Relaxed structures: GeS

Sheets with different numbers of (100) layers were taken from layered GeS, stacked as in the bulk. Each sheet stands free in vacuum, and its atoms and in-plane lattice relaxed.

A sheet of GeS (Pnma), 5 layers, relaxed in rev-vdW-DF2 (VASP):
20
Lattice="3.6828 0 0 0 4.2867 0 0 0 36.883" pbc="T T F"
Ge 0.921 1.625 6.579
S 2.762 4.282 6.825
S 0.921 2.13 8.955
Ge 2.762 3.76 9.215
Ge 0.921 0.535 11.818
S 2.762 2.149 12.102
S 0.921 0.008 14.222
Ge 2.762 2.678 14.505
Ge 0.921 1.598 17.098
S 2.762 4.269 17.381
S 0.921 2.125 19.502
Ge 2.762 3.742 19.785
Ge 0.921 0.535 22.378
S 2.762 2.151 22.661
S 0.921 0.006 24.781
Ge 2.762 2.678 25.065
Ge 0.921 1.616 27.669
S 2.762 4.273 27.928
S 0.921 2.139 30.058
Ge 2.762 3.768 30.304
